Relaxed structures: AuAg2

In AuAg2, one Au atom in 9 (site 1 of 2) was replaced by Li, Cu or Pd. All runs used one cell of 27 atoms, in which the atoms and the lattice relaxed.

AuAg2 (P-62m), relaxed in r2SCAN (VASP):
{"group": "P-62m", "cell": {"a": 8.035, "c": 2.831}, "sites": [["Ag", "3f", 0, 0.6383, 0], ["Ag", "3g", 0, 0.3064, 0.5], ["Au", "1a", 0, 0, 0], ["Au", "2d", "1/3", "2/3", 0.5]]}

AuAg2 (P-62m), relaxed in PBEsol (VASP):
{"group": "P-62m", "cell": {"a": 7.918, "c": 2.803}, "sites": [["Ag", "3f", 0, 0.3614, 0], ["Ag", "3g", 0, 0.6936, 0.5], ["Au", "1a", 0, 0, 0], ["Au", "2d", "1/3", "2/3", 0.5]]}

Li substituting for Au (site 1 of 2) in AuAg2 (P-62m), 1 in 9, relaxed in r2SCAN (VASP):
{"group": "P-62m", "cell": {"a": 8.019, "c": 8.451}, "sites": [["Ag", "3f", 0, 0.3562, 0], ["Ag", "3g", 0, 0.6952, 0.5], ["Ag", "6i", 0, 0.3594, 0.3327], ["Ag", "6i", 0, 0.6965, 0.1644], ["Au", "2d", "1/3", "2/3", 0.5], ["Au", "2e", 0, 0, 0.3242], ["Au", "4h", "1/3", "2/3", 0.1662], ["Li", "1a", 0, 0, 0]]}

Li substituting for Au (site 1 of 2) in AuAg2 (P-62m), 1 in 9, relaxed in PBEsol (VASP):
{"group": "P-62m", "cell": {"a": 7.898, "c": 8.38}, "sites": [["Ag", "3f", 0, 0.3565, 0], ["Ag", "3g", 0, 0.6949, 0.5], ["Ag", "6i", 0, 0.3599, 0.3327], ["Ag", "6i", 0, 0.697, 0.1644], ["Au", "2d", "1/3", "2/3", 0.5], ["Au", "2e", 0, 0, 0.3267], ["Au", "4h", "1/3", "2/3", 0.1661], ["Li", "1a", 0, 0, 0]]}

Cu substituting for Au (site 1 of 2) in AuAg2 (P-62m), 1 in 9, relaxed in r2SCAN (VASP):
{"group": "P-62m", "cell": {"a": 7.999, "c": 8.459}, "sites": [["Ag", "3f", 0, 0.3512, 0], ["Ag", "3g", 0, 0.6967, 0.5], ["Ag", "6i", 0, 0.3624, 0.333], ["Ag", "6i", 0, 0.698, 0.1632], ["Au", "2d", "1/3", "2/3", 0.5], ["Au", "2e", 0, 0, 0.3242], ["Au", "4h", "1/3", "2/3", 0.1657], ["Cu", "1a", 0, 0, 0]]}

Cu substituting for Au (site 1 of 2) in AuAg2 (P-62m), 1 in 9, relaxed in PBEsol (VASP):
{"group": "P-62m", "cell": {"a": 7.879, "c": 8.387}, "sites": [["Ag", "3f", 0, 0.3523, 0], ["Ag", "3g", 0, 0.6963, 0.5], ["Ag", "6i", 0, 0.3623, 0.333], ["Ag", "6i", 0, 0.6982, 0.1633], ["Au", "2d", "1/3", "2/3", 0.5], ["Au", "2e", 0, 0, 0.3261], ["Au", "4h", "1/3", "2/3", 0.1658], ["Cu", "1a", 0, 0, 0]]}

Pd substituting for Au (site 1 of 2) in AuAg2 (P-62m), 1 in 9, relaxed in r2SCAN (VASP):
{"group": "P-62m", "cell": {"a": 8.041, "c": 8.426}, "sites": [["Ag", "3f", 0, 0.3574, 0], ["Ag", "3g", 0, 0.6937, 0.5], ["Ag", "6i", 0, 0.361, 0.3332], ["Ag", "6i", 0, 0.6953, 0.1652], ["Au", "2d", "1/3", "2/3", 0.5], ["Au", "2e", 0, 0, 0.3313], ["Au", "4h", "1/3", "2/3", 0.1666], ["Pd", "1a", 0, 0, 0]]}

Pd substituting for Au (site 1 of 2) in AuAg2 (P-62m), 1 in 9, relaxed in PBEsol (VASP):
{"group": "P-62m", "cell": {"a": 7.93, "c": 8.335}, "sites": [["Ag", "3f", 0, 0.3579, 0], ["Ag", "3g", 0, 0.6938, 0.5], ["Ag", "6i", 0, 0.3609, 0.3331], ["Ag", "6i", 0, 0.6951, 0.1652], ["Au", "2d", "1/3", "2/3", 0.5], ["Au", "2e", 0, 0, 0.3313], ["Au", "4h", "1/3", "2/3", 0.1664], ["Pd", "1a", 0, 0, 0]]}
